Relaxed structures: Sr2BiSbO6

In Sr2BiSbO6, every Sr atom was replaced by Mg, Zn, Cd or Ba. Each began in the structure of Sr2BiSbO6, and the atoms and the lattice relaxed within its symmetry.

Sr2BiSbO6 (R-3), relaxed in PBEsol+U+D3(BJ) (our DFT code):
{"group": "R-3", "cell": {"a": 5.963, "c": 14.034}, "sites": [["Bi", "3b", 0, 0, 0.5], ["O", "18f", 0.0355, 0.6078, 0.7488], ["Sb", "3a", 0, 0, 0], ["Sr", "6c", 0, 0, 0.2406]]}

Sr2BiSbO6 (R-3), relaxed in r2SCAN+rVV10 (our DFT code):
{"group": "R-3", "cell": {"a": 5.99, "c": 14.147}, "sites": [["Bi", "3b", 0, 0, 0.5], ["O", "18f", 0.0355, 0.6036, 0.7479], ["Sb", "3a", 0, 0, 0], ["Sr", "6c", 0, 0, 0.2419]]}

Sr2BiSbO6 (R-3), relaxed in SCAN+rVV10 (VASP):
{"group": "R-3", "cell": {"a": 5.998, "c": 14.149}, "sites": [["Bi", "3b", 0, 0, 0.5], ["O", "18f", 0.036, 0.6037, 0.7479], ["Sb", "3a", 0, 0, 0], ["Sr", "6c", 0, 0, 0.2419]]}

Sr2BiSbO6 (R-3), relaxed in HISS (our DFT code):
{"group": "R-3", "cell": {"a": 5.959, "c": 14.158}, "sites": [["Bi", "3b", 0, 0, 0.5], ["O", "18f", 0.0364, 0.6017, 0.7474], ["Sb", "3a", 0, 0, 0], ["Sr", "6c", 0, 0, 0.2405]]}

Mg2BiSbO6 (R-3), relaxed in PBEsol+U+D3(BJ) (our DFT code):
{"group": "R-3", "cell": {"a": 5.493, "c": 14.279}, "sites": [["Bi", "3a", 0, 0, 0], ["Mg", "6c", 0, 0, 0.2962], ["O", "18f", 0.0167, 0.7241, 0.4132], ["Sb", "3b", 0, 0, 0.5]]}

Mg2BiSbO6 (R-3), relaxed in r2SCAN+rVV10 (our DFT code):
{"group": "R-3", "cell": {"a": 5.506, "c": 14.3}, "sites": [["Bi", "3a", 0, 0, 0], ["Mg", "6c", 0, 0, 0.2959], ["O", "18f", 0.018, 0.7257, 0.4136], ["Sb", "3b", 0, 0, 0.5]]}

Mg2BiSbO6 (R-3), relaxed in SCAN+rVV10 (VASP):
{"group": "R-3", "cell": {"a": 5.499, "c": 14.304}, "sites": [["Bi", "3b", 0, 0, 0.5], ["Mg", "6c", 0, 0, 0.2036], ["O", "18f", 0.0197, 0.2927, 0.9134], ["Sb", "3a", 0, 0, 0]]}

Mg2BiSbO6 (R-3), relaxed in HISS (our DFT code):
{"group": "R-3", "cell": {"a": 5.482, "c": 14.23}, "sites": [["Bi", "3b", 0, 0, 0.5], ["Mg", "6c", 0, 0, 0.2044], ["O", "18f", 0.0161, 0.29, 0.914], ["Sb", "3a", 0, 0, 0]]}

Zn2BiSbO6 (R-3), relaxed in HSE06 (our DFT code):
{"group": "R-3", "cell": {"a": 5.32, "c": 16.028}, "sites": [["Bi", "3b", 0, 0, 0.5], ["O", "18f", 0.0104, 0.6478, 0.7343], ["Sb", "3a", 0, 0, 0], ["Zn", "6c", 0, 0, 0.3002]]}

Zn2BiSbO6 (R-3), relaxed in PBEsol+U+D3(BJ) (our DFT code):
{"group": "R-3", "cell": {"a": 5.301, "c": 15.922}, "sites": [["Bi", "3a", 0, 0, 0], ["O", "18f", 0.0079, 0.3596, 0.2349], ["Sb", "3b", 0, 0, 0.5], ["Zn", "6c", 0, 0, 0.1972]]}

Zn2BiSbO6 (R-3), relaxed in r2SCAN+rVV10 (our DFT code):
{"group": "R-3", "cell": {"a": 5.316, "c": 15.934}, "sites": [["Bi", "3a", 0, 0, 0], ["O", "18f", 0.0106, 0.3606, 0.2347], ["Sb", "3b", 0, 0, 0.5], ["Zn", "6c", 0, 0, 0.2007]]}

Zn2BiSbO6 (R-3), relaxed in SCAN+rVV10 (VASP):
{"group": "R-3", "cell": {"a": 5.32, "c": 15.948}, "sites": [["Bi", "3b", 0, 0, 0.5], ["O", "18f", 0.0102, 0.6497, 0.7344], ["Sb", "3a", 0, 0, 0], ["Zn", "6c", 0, 0, 0.2999]]}

Zn2BiSbO6 (R-3), relaxed in HISS (our DFT code):
{"group": "R-3", "cell": {"a": 5.295, "c": 15.889}, "sites": [["Bi", "3a", 0, 0, 0], ["O", "18f", 0.0131, 0.3634, 0.2346], ["Sb", "3b", 0, 0, 0.5], ["Zn", "6c", 0, 0, 0.2035]]}

Cd2BiSbO6 (R-3), relaxed in PBEsol+U+D3(BJ) (our DFT code):
{"group": "R-3", "cell": {"a": 5.736, "c": 14.14}, "sites": [["Bi", "3a", 0, 0, 0], ["Cd", "6c", 0, 0, 0.2722], ["O", "18f", 0.0182, 0.2899, 0.5834], ["Sb", "3b", 0, 0, 0.5]]}

Cd2BiSbO6 (R-3), relaxed in r2SCAN+rVV10 (our DFT code):
{"group": "R-3", "cell": {"a": 5.758, "c": 14.181}, "sites": [["Bi", "3b", 0, 0, 0.5], ["Cd", "6c", 0, 0, 0.2285], ["O", "18f", 0.0191, 0.7306, 0.083], ["Sb", "3a", 0, 0, 0]]}

Cd2BiSbO6 (R-3), relaxed in SCAN+rVV10 (VASP):
{"group": "R-3", "cell": {"a": 5.768, "c": 14.195}, "sites": [["Bi", "3b", 0, 0, 0.5], ["Cd", "6c", 0, 0, 0.2283], ["O", "18f", 0.0193, 0.7313, 0.083], ["Sb", "3a", 0, 0, 0]]}

Cd2BiSbO6 (R-3), relaxed in HISS (our DFT code):
{"group": "R-3", "cell": {"a": 5.715, "c": 14.239}, "sites": [["Bi", "3b", 0, 0, 0.5], ["Cd", "6c", 0, 0, 0.2281], ["O", "18f", 0.0188, 0.7312, 0.0822], ["Sb", "3a", 0, 0, 0]]}

Ba2BiSbO6 (R-3), relaxed in PBEsol+U+D3(BJ) (our DFT code):
{"group": "R-3", "cell": {"a": 6.032, "c": 14.499}, "sites": [["Ba", "6c", 0, 0, 0.2486], ["Bi", "3b", 0, 0, 0.5], ["O", "18f", 0.0268, 0.5693, 0.7458], ["Sb", "3a", 0, 0, 0]]}

Ba2BiSbO6 (R-3), relaxed in r2SCAN+rVV10 (our DFT code):
{"group": "R-3", "cell": {"a": 6.061, "c": 14.671}, "sites": [["Ba", "6c", 0, 0, 0.2491], ["Bi", "3b", 0, 0, 0.5], ["O", "18f", 0.0268, 0.5594, 0.7449], ["Sb", "3a", 0, 0, 0]]}

Ba2BiSbO6 (R-3), relaxed in SCAN+rVV10 (VASP):
{"group": "R-3", "cell": {"a": 6.066, "c": 14.664}, "sites": [["Ba", "6c", 0, 0, 0.2491], ["Bi", "3b", 0, 0, 0.5], ["O", "18f", 0.0273, 0.5614, 0.7449], ["Sb", "3a", 0, 0, 0]]}

Ba2BiSbO6 (R-3), relaxed in HISS (our DFT code):
{"group": "R-3", "cell": {"a": 6.035, "c": 14.64}, "sites": [["Ba", "6c", 0, 0, 0.249], ["Bi", "3b", 0, 0, 0.5], ["O", "18f", 0.0278, 0.5569, 0.7444], ["Sb", "3a", 0, 0, 0]]}

Ba2BiSbO6 (R-3), held on the lattice of Sr2BiSbO6, relaxed in HSE06 (our DFT code):
{"group": "R-3", "cell": {"a": 5.988, "c": 14.237}, "sites": [["Ba", "6c", 0, 0, 0.2488], ["Bi", "3b", 0, 0, 0.5], ["O", "18f", 0.0279, 0.5667, 0.7457], ["Sb", "3a", 0, 0, 0]]}

Ba2BiSbO6 (R-3), held on the lattice of Sr2BiSbO6, relaxed in PBEsol (VASP):
{"group": "R-3", "cell": {"a": 6.003, "c": 14.191}, "sites": [["Ba", "6c", 0, 0, 0.2487], ["Bi", "3b", 0, 0, 0.5], ["O", "18f", 0.0274, 0.5731, 0.7466], ["Sb", "3a", 0, 0, 0]]}

Ba2BiSbO6 (R-3), held on the lattice of Sr2BiSbO6, relaxed in r2SCAN (our DFT code):
{"group": "R-3", "cell": {"a": 6.005, "c": 14.219}, "sites": [["Ba", "6c", 0, 0, 0.2491], ["Bi", "3b", 0, 0, 0.5], ["O", "18f", 0.0279, 0.5654, 0.7459], ["Sb", "3a", 0, 0, 0]]}

Ba2BiSbO6 (R-3), held on the lattice of Sr2BiSbO6, relaxed in PBEsol+U+D3(BJ) (our DFT code):
{"group": "R-3", "cell": {"a": 5.963, "c": 14.032}, "sites": [["Ba", "6c", 0, 0, 0.249], ["Bi", "3b", 0, 0, 0.5], ["O", "18f", 0.0276, 0.5743, 0.7468], ["Sb", "3a", 0, 0, 0]]}

Ba2BiSbO6 (R-3), held on the lattice of Sr2BiSbO6, relaxed in r2SCAN+rVV10 (our DFT code):
{"group": "R-3", "cell": {"a": 5.99, "c": 14.146}, "sites": [["Ba", "6c", 0, 0, 0.2492], ["Bi", "3b", 0, 0, 0.5], ["O", "18f", 0.0279, 0.5664, 0.7461], ["Sb", "3a", 0, 0, 0]]}

Ba2BiSbO6 (R-3), held on the lattice of Sr2BiSbO6, relaxed in SCAN+rVV10 (VASP):
{"group": "R-3", "cell": {"a": 5.998, "c": 14.148}, "sites": [["Ba", "6c", 0, 0, 0.2492], ["Bi", "3b", 0, 0, 0.5], ["O", "18f", 0.0283, 0.5681, 0.7461], ["Sb", "3a", 0, 0, 0]]}

Ba2BiSbO6 (R-3), held on the lattice of Sr2BiSbO6, relaxed in HISS (our DFT code):
{"group": "R-3", "cell": {"a": 5.959, "c": 14.158}, "sites": [["Ba", "6c", 0, 0, 0.249], ["Bi", "3b", 0, 0, 0.5], ["O", "18f", 0.0284, 0.5637, 0.7455], ["Sb", "3a", 0, 0, 0]]}
